Computed properties of SrNiCuAu (Pc)

SrNiCuAu was derived from SrNiCu2 (R3m) by making a 2 + 2 superlattice of Cu and Au (11-20) planes.

Method
We optimised the atoms and lattice with plane-wave r2SCAN in VASP, keeping the symmetry. For comparison we relaxed it with PBEsol (Quantum ESPRESSO) and the machine-learned potential PET-OMat-S.

Computing times, on virtual CPUs of a shared Intel Xeon server
Method | k-points | One run
r2SCAN (VASP) | 6×5×4 | not given
PBEsol (Quantum ESPRESSO) | 6×5×4 | 8.4 min on 16 CPUs
MVS (VASP) | 6×5×4 | not given
PET-OMat-S | n/a | under 1 s on 1 CPU
One run is the wall time to compute the 16-atom cell from scratch, at fixed geometry with those k-points, plus any analysis of its bands, orbitals and charges, which differs between methods.

The properties listed below are for a state with no moment on Ni. The density of states is a broadened average over interpolated bands, and can be 20% or more from the value at the Fermi level itself. A review of the runs doubts the density of states, as the average over energy may be far from the value at the Fermi level itself, and can even change the other way.

Structure
data_SrNiCuAu
_symmetry_space_group_name_H-M 'Pc'
_symmetry_Int_Tables_number 7
_cell_length_a 5.757
_cell_length_b 8.609
_cell_length_c 7.513
_cell_angle_alpha 90
_cell_angle_beta 116.01
_cell_angle_gamma 90
loop_
_atom_site_label
_atom_site_fract_x
_atom_site_fract_y
_atom_site_fract_z
Ni1 0.4429 0.3643 0.3179
Ni2 0.4428 0.1149 0.8099
Au1 0.4433 0.6334 0.4851
Cu1 0.4869 0.1164 0.4916
Au2 0.6004 0.6356 0.1949
Cu2 0.5599 0.1183 0.1908
Sr1 0.0067 0.6233 0.0006
Sr2 0.0015 0.1208 0.004

Properties
Method | Formation energy (eV/atom) | Volume per atom (Å³) | Bulk modulus (GPa) | Density of states within 0.4 eV of E_F (states/eV per atom)
r2SCAN | −0.216 | 20.92 | n/a | 0.53
PBEsol | −0.174 | 20.29 | n/a | 0.56
PET-OMat-S | −0.226 | 21.27 | 57 | n/a

It has no band gap in r2SCAN.

Stability
At 0 K, PET-OMat-S finds no imaginary vibration in a supercell of 32 atoms.